Computed properties of W2VSi2C5 (P3m1)

This crystal was built from W2TiSi2C5 (P3m1; itself made from SiC by substitution) by replacing Ti by V.

r2SCAN: meta-GGA DFT (our DFT code), gave the structure
HSE06: hybrid DFT (our DFT code), relaxed for itself
PBEsol: plane-wave DFT (our DFT code), relaxed for itself

Computing times, on virtual CPUs of a shared Intel Xeon server
Method | k-points | One run
r2SCAN (our DFT code) | 12×12×2 | 94 s on 1 CPU
PBEsol (our DFT code) | 12×12×2 | 31 s on 1 CPU
r2SCAN+SOC (our DFT code) | 12×12×2 | 3.2 min on 1 CPU
SCAN+rVV10 (VASP) | 12×12×2 | not given
HSE06 (our DFT code) | 11×11×2 | 2.1 min on 4 CPUs
PBEsol+DMFT (w2dynamics) | 14×14×4 | not given
One run is the wall time to compute the 10-atom cell from scratch, at fixed geometry with those k-points, plus any analysis of its bands, orbitals and charges, which differs between methods. DMFT's k-points and times are for primitive cells, which can have fewer atoms, and one run covers its bands and all the iterations of its loop.

A machine-learned potential finds that this structure, once disturbed, distorts and gains at least 96 meV per atom. The formation energy's elemental references include diamond-cubic C. HSE06 tends to make a metal's bands too wide and its moments too large, so a GGA is often nearer to measurement. The density of states is a broadened average over interpolated bands, and can be 20% or more from the value at the Fermi level itself.

The crystal is trigonal (P3m1). Its primitive cell in POSCAR format:
W2VSi2C5
1.0
3.1019 0 0
-1.551 2.6863 0
0 0 13.8597
C Si V W
5 2 1 2
Direct
0.3333 0.6667 0.9603
0 0 0.3359
0.6667 0.3333 0.142
0.3333 0.6667 0.5589
0.6667 0.3333 0.7404
0.6667 0.3333 0.0044
0.6667 0.3333 0.5978
0 0 0.1975
0.3333 0.6667 0.4049
0.3333 0.6667 0.8079

Formation energy (eV/atom): r2SCAN gives 0.175, HSE06 gives 0.270, PBEsol gives 0.256
Volume per atom (Å³): r2SCAN gives 11.55, HSE06 gives 11.42, PBEsol gives 11.43
Density of states at E_F (states/eV per atom): r2SCAN gives 0.31, HSE06 gives 0.22, PBEsol gives 0.36
Highest phonon at Γ (cm⁻¹): r2SCAN gives 797, PBEsol gives 790

It has no band gap in r2SCAN, and the states at the Fermi level are mainly W d and V d. It has none in HSE06 either. Dynamical mean-field theory (PBEsol+DMFT in w2dynamics; U = 4.9 eV and J = 0.64 eV on V d) describes the paramagnet at 600 K. Such results depend on U and J. The paramagnet is a Fermi liquid. It has a mass enhancement of 1.1 and no large unscreened d moment.

At 0 K, r2SCAN finds no imaginary vibration at the zone centre. In r2SCAN it is unstable against its elements.